Computed properties of W2Nb3C5 (P-6m2)

W2Nb3C5 was derived from W2Mo3C5 (P-6m2; itself made from MoC by substitution) by replacing Mo by Nb.

How was it computed?
Structure relaxed by PBE in the program GPAW. Relaxed separately: the machine-learned potential PET-OMat-S.

Computing times, on virtual CPUs of a shared server
Method | k-points | One run
PBE (GPAW) | 12×12×2 | 3.3 min on 2 CPUs
rSCAN (VASP) | 12×12×2 | not given
PET-OMat-S | n/a | under 1 s on 1 CPU
One run is the wall time to compute the 10-atom cell from scratch, at fixed geometry with those k-points, plus any analysis of its bands, orbitals and charges, which differs between methods.

The density of states is a broadened average over interpolated bands, and can be 20% or more from the value at the Fermi level itself. The formation energy's elemental references include diamond-cubic C.

Where are the atoms?
The crystal is hexagonal (P-6m2). Its primitive cell in POSCAR format:
W2Nb3C5
1.0
2.9905 0 0
-1.4952 2.5898 0
0 0 14.3498
C Nb W
5 3 2
Direct
0.3333 0.6667 0.8962
0.3333 0.6667 0.1038
0.3333 0.6667 0.2947
0.3333 0.6667 0.5
0.3333 0.6667 0.7053
0 0 0
0 0 0.3997
0 0 0.6003
0 0 0.8005
0 0 0.1995

What is known of its stability?
At 0 K, PET-OMat-S finds no imaginary vibration in a supercell of 40 atoms.

What does the calculation predict?
Property | Method and value
Formation energy (eV/atom) | PBE gives −0.216, PET-OMat-S gives −0.193
Volume per atom (Å³) | PBE gives 11.11, PET-OMat-S gives 11.25
Bulk modulus (GPa) | PET-OMat-S gives 309
Density of states at E_F (states/eV per atom) | PBE gives 0.55

It has no band gap in PBE, and the states at the Fermi level are mainly Nb d and W d.